Relaxed structures: GaAlP2

In GaAlP2, every Al atom was replaced by B, In or Sb. Each began in the structure of GaAlP2, and the atoms and the lattice relaxed within its symmetry.

GaSbP2 (P-4m2), held on the lattice of GaAlP2, relaxed in PBE (VASP):
{"group": "P-4m2", "cell": {"a": 3.896, "c": 5.502}, "sites": [["Ga", "1a", 0, 0, 0], ["P", "2g", 0, 0.5, 0.208], ["Sb", "1c", 0.5, 0.5, 0.5]]}
